Relaxed structures: SnSi2Ge3

The amount of Ga in SnSi2Ge3 was varied, by putting it in place of one Si atom (site 4 of 4) in cells of 24 and 12 atoms. In each cell the atoms and the lattice relaxed.

Ga substituting for Si (site 4 of 4) in SnSi2Ge3 (Pm), 12.5% Ga, relaxed in r2SCAN (VASP):
24
Lattice="7.0834 4.0113 -0.0187 -7.0834 4.0113 0.0187 -0.0264 -4.0113 9.9756" pbc="T T T"
Sn 0 -0.013 0.038
Si -3.502 2.006 0.015
Sn 0 4.024 0.038
Ge 2.51 4.009 0.836
Ge -4.574 4.014 0.855
Ge -1.341 2.006 1.036
Ge -1.365 6.017 1.02
Si -4.659 3.994 3.272
Si 2.425 4.029 3.254
Si -1.248 2.006 3.43
Ga 5.857 2.006 3.416
Ge -5.886 2.006 3.906
Ge 1.189 2.006 3.919
Ge -2.403 0.003 4.235
Ge -2.403 4.008 4.235
Sn -5.856 2.006 6.518
Si 4.656 -0.018 6.64
Sn 1.203 2.006 6.55
Si -2.427 0.018 6.659
Ge -0.171 -0.021 7.419
Ge -0.171 4.032 7.419
Ge 3.644 2.006 7.54
Ge -3.458 2.006 7.581
Si -3.534 2.006 9.981

Ga substituting for Si (site 4 of 4) in SnSi2Ge3 (Pm), 12.5% Ga, relaxed in PBEsol (GPAW):
24
Lattice="7.0865 4.0109 -0.0191 -7.0865 4.0109 0.0191 -0.027 -4.0109 9.981" pbc="T T T"
Sn 0 -0.014 0.036
Si -3.507 2.005 0.013
Sn 0 4.024 0.036
Ge 2.504 4.008 0.837
Ge -4.582 4.013 0.856
Ge -1.337 2.005 1.035
Ge -1.365 6.016 1.02
Si -4.658 3.994 3.277
Si 2.429 4.028 3.258
Si -1.246 2.005 3.437
Ga 5.861 2.005 3.425
Ge -5.889 2.005 3.905
Ge 1.19 2.005 3.923
Ge -2.404 0.005 4.239
Ge -2.404 4.006 4.239
Sn -5.853 2.005 6.514
Si 4.656 -0.019 6.643
Sn 1.205 2.005 6.552
Si -2.431 0.019 6.662
Ge -0.166 -0.024 7.423
Ge -0.166 4.035 7.423
Ge 3.642 2.005 7.542
Ge -3.466 2.005 7.586
Si -3.542 2.005 9.985

Ga substituting for Si (site 4 of 4) in SnSi2Ge3 (Pm), 25% Ga, relaxed in r2SCAN (VASP):
12
Lattice="0 3.9882 0 7.1467 0 -0.0305 0.0432 0 -10.0121" pbc="T T T"
Sn 0.058 0 -9.987
Si 3.658 1.994 -10.016
Ge 2.572 0 -9.166
Ge 5.828 1.994 -9.042
Si 2.501 0 -6.728
Ga 5.973 1.994 -6.597
Ge 1.258 1.994 -6.113
Ge 4.73 0 -5.765
Sn 1.261 1.994 -3.482
Si 4.712 0 -3.343
Ge 6.983 0 -2.613
Ge 3.672 1.994 -2.423

Ga substituting for Si (site 4 of 4) in SnSi2Ge3 (Pm), 25% Ga, relaxed in PBEsol (GPAW):
12
Lattice="0 3.989 0 7.1495 0 -0.0335 0.0475 0 -10.0151" pbc="T T T"
Sn 0.063 0 -9.993
Si 3.659 1.994 -10.02
Ge 2.571 0 -9.167
Ge 5.839 1.994 -9.05
Si 2.507 0 -6.727
Ga 5.976 1.994 -6.596
Ge 1.261 1.994 -6.117
Ge 4.735 0 -5.768
Sn 1.266 1.994 -3.488
Si 4.712 0 -3.345
Ge 6.995 0 -2.619
Ge 3.67 1.994 -2.424
